RbZrFeAs2 (I-4m2)

The starting structure is that of RbFe2As2 (I4/mmm), with 1/2 of the Fe replaced by Zr in one ordered arrangement.

GPAW relaxed the cell in PBEsol, with GPAW's PBE PAW data sets, plane waves to 550 eV, Gaussian smearing of 0.1 eV. A copy was also relaxed with the machine-learned potential MACE-MPA-0.

Computing times, on virtual CPUs of a shared server
Method | k-points | One run
PBEsol (GPAW) | 10×10×10 | 5.1 min on 6 CPUs
MACE-MPA-0 | n/a | under 1 s on 1 CPU
One run is the wall time to compute the 5-atom cell from scratch, at fixed geometry with those k-points, plus any analysis of its bands, orbitals and charges, which differs between methods.

The density of states is a broadened average over interpolated bands, and can be 20% or more from the value at the Fermi level itself. The spins were started parallel, and another order may lie lower.

The crystal is tetragonal (I-4m2). Its primitive cell in extended XYZ format, in Å:
5
Lattice="0 -4.1956 0 -4.1956 0 0 2.0978 -2.0978 -7.1842" pbc="T T T"
Fe 0 -2.098 -3.592
As -2.098 -2.098 -2.101
As 0 -4.196 -5.083
Rb 0 0 0
Zr -2.098 -4.196 -3.592

At 0 K, PBEsol finds no imaginary vibration at the zone centre.

Property | PBEsol | MACE-MPA-0
Formation energy (eV/atom) | −0.501 | −0.499
Spin moment per atom (μB) | 0.60 | n/a
Volume per atom (Å³) | 25.29 | 26.38
Bulk modulus (GPa) | 33 | 28
Density of states at E_F (states/eV per atom) | 0.52 | n/a
Shear modulus (GPa) | 19 | 14
Highest phonon at Γ (cm⁻¹) | 279 | 218

It has no band gap in PBEsol, and the states at the Fermi level are mainly Fe d.